Crystal record: Si5C4Sn (R3m)

The starting structure is that of Si (Fd-3m), with 2/5 of the Si replaced by C and 1/10 of the Si replaced by Sn in one ordered arrangement.

VASP relaxed the cell in PBEsol, with PBE PAW potentials (C, Si, Sn_d), a 520 eV cutoff, Gaussian smearing of 0.1 eV.

Computing times, on virtual CPUs of a shared server
Method | k-points | One run
PBEsol (VASP) | 11×11×11 | 4.1 min on 2 CPUs
revTPSS (VASP) | 11×11×11 | 7.3 min on 4 CPUs
One run is the wall time to compute the 10-atom cell from scratch, at fixed geometry with those k-points, plus any analysis of its bands, orbitals and charges, which differs between methods.

A machine-learned potential finds that this structure, once disturbed, distorts and gains at least 266 meV per atom. The density of states is a broadened average over interpolated bands, and can be 20% or more from the value at the Fermi level itself. The formation energy's elemental references include diamond-cubic C.

The crystal is trigonal (R3m). Its primitive cell in JSON:
{"lattice_angstrom": [[1.6746, 2.9004, 0.0], [-1.6746, 2.9004, 0.0], [0.0, -1.9336, 14.2518]], "species": ["C", "C", "C", "C", "Si", "Si", "Si", "Si", "Si", "Sn"], "fractional": [[0.9538, 0.9538, 0.8615], [0.2976, 0.2976, 0.8927], [0.5068, 0.5068, 0.5204], [0.7455, 0.7455, 0.2366], [0.5499, 0.5499, 0.6496], [0.9102, 0.9102, 0.7305], [0.0914, 0.0914, 0.2742], [0.3412, 0.3412, 0.0237], [0.7009, 0.7009, 0.1026], [0.1527, 0.1527, 0.4581]]}

Property | PBEsol
Formation energy (eV/atom) | 0.820
Volume per atom (Å³) | 13.84
Density of states at E_F (states/eV per atom) | 0.23

It has no band gap in PBEsol, and the states at the Fermi level are mainly Si p, C p and C s. The machine-learned potential MACE-MPA-0 has no result, as it relaxes the crystal to another structure.

In PBEsol it is unstable against its elements.